Relaxed structures: ZrTi4N5

Films of ZrTi4N5 with (001) faces were cut to different thicknesses. Each has the bulk's composition, and bare surfaces. The in-plane lattice was held at the bulk's, and all atoms relaxed.

The (001) surface of ZrTi4N5 (I4/m), 4.3 Å film, relaxed in PBEsol (VASP):
20
Lattice="6.772 0 0 0 6.772 0 0 0 15.1519" pbc="T T F"
Zr 3.386 3.386 6.447
N 0 0 6.544
N 2.688 1.293 6.457
N 5.479 2.688 6.457
N 1.293 4.084 6.457
N 4.084 5.479 6.457
Ti 4.752 0.652 6.64
Ti 0.652 2.02 6.64
Ti 6.12 4.752 6.64
Ti 2.02 6.12 6.64
Ti 2.734 1.366 8.511
Ti 5.406 2.734 8.511
Ti 1.366 4.038 8.511
Ti 4.038 5.406 8.511
N 3.386 3.386 8.608
Zr 0 0 8.705
N 4.679 0.698 8.695
N 0.698 2.093 8.695
N 6.074 4.679 8.695
N 2.093 6.074 8.695

The (001) surface of ZrTi4N5 (I4/m), 6.5 Å film, relaxed in PBEsol (VASP):
30
Lattice="6.772 0 0 0 6.772 0 0 0 17.3038" pbc="T T F"
N 0 0 6.397
N 2.697 1.296 6.454
N 5.476 2.697 6.454
Zr 3.386 3.386 6.538
N 1.296 4.075 6.454
N 4.075 5.476 6.454
Ti 4.743 0.64 6.664
Ti 0.64 2.029 6.664
Ti 6.132 4.743 6.664
Ti 2.029 6.132 6.664
Zr 0 0 8.652
N 4.684 0.695 8.652
Ti 2.708 1.35 8.652
N 0.695 2.088 8.652
Ti 5.422 2.708 8.652
N 3.386 3.386 8.652
Ti 1.35 4.064 8.652
N 6.077 4.684 8.652
Ti 4.064 5.422 8.652
N 2.088 6.077 8.652
Ti 4.743 0.64 10.64
Ti 0.64 2.029 10.64
Ti 6.132 4.743 10.64
Ti 2.029 6.132 10.64
N 2.697 1.296 10.85
N 5.476 2.697 10.85
Zr 3.386 3.386 10.765
N 1.296 4.075 10.85
N 4.075 5.476 10.85
N 0 0 10.907

The (001) surface of ZrTi4N5 (I4/m), 8.6 Å film, relaxed in PBEsol (VASP):
40
Lattice="6.772 0 0 0 6.772 0 0 0 19.4558" pbc="T T F"
N 0 0 6.441
N 2.695 1.296 6.488
N 5.476 2.695 6.488
Zr 3.386 3.386 6.497
N 1.296 4.077 6.488
N 4.077 5.476 6.488
Ti 4.753 0.639 6.677
Ti 0.639 2.019 6.677
Ti 6.133 4.753 6.677
Ti 2.019 6.133 6.677
N 3.386 3.386 8.544
N 4.683 0.701 8.64
N 0.701 2.089 8.64
N 6.071 4.683 8.64
N 2.089 6.071 8.64
Zr 0 0 8.709
Ti 2.712 1.338 8.711
Ti 5.434 2.712 8.711
Ti 1.338 4.06 8.711
Ti 4.06 5.434 8.711
Ti 4.724 0.674 10.745
Ti 0.674 2.048 10.745
Zr 3.386 3.386 10.747
Ti 6.098 4.724 10.745
Ti 2.048 6.098 10.745
N 2.685 1.297 10.816
N 5.475 2.685 10.816
N 1.297 4.087 10.816
N 4.087 5.475 10.816
N 0 0 10.912
Ti 2.747 1.367 12.779
Ti 5.405 2.747 12.779
Ti 1.367 4.025 12.779
Ti 4.025 5.405 12.779
Zr 0 0 12.959
N 4.682 0.691 12.967
N 0.691 2.09 12.967
N 3.386 3.386 13.015
N 6.081 4.682 12.967
N 2.09 6.081 12.967
